Crystal record: Zr5CN4 (I4/m)

This crystal was modelled from Ti5CN4 (I4/m; itself made from TiN by substitution) by replacing Ti by Zr.

Structure relaxed by PBE in the program Quantum ESPRESSO. Relaxed separately: the machine-learned potential PET-OMat-S.

Computing times, on virtual CPUs of a shared server
Method | k-points | One run
PBE (Quantum ESPRESSO) | 7×7×7 | 1.9 min on 4 CPUs
revTPSS (VASP) | 7×7×7 | not given
PET-OMat-S | n/a | under 1 s on 1 CPU
One run is the wall time to compute the 10-atom cell from scratch, at fixed geometry with those k-points, plus any analysis of its bands, orbitals and charges, which differs between methods.

The formation energy's elemental references include diamond-cubic C. The density of states is a broadened average over interpolated bands, and can be 20% or more from the value at the Fermi level itself.

Method | Formation energy (eV/atom) | Volume per atom (Å³) | Bulk modulus (GPa) | Density of states at E_F (states/eV per atom)
PBE | −1.626 | 12.31 | n/a | 0.27
PET-OMat-S | −1.666 | 12.33 | 234 | n/a

It has no band gap in PBE, and the states at the Fermi level are mainly Zr d.

At 0 K, PET-OMat-S finds no imaginary vibration in a supercell of 80 atoms.

The crystal is tetragonal, I4/m (No. 87), with a = 7.302 Å, c = 4.618 Å. Its sites are C 2a (0, 0, 0); N 8h (0.200, 0.399, 0); Zr 8h (0.298, 0.098, 0), 2b (0, 0, 1/2).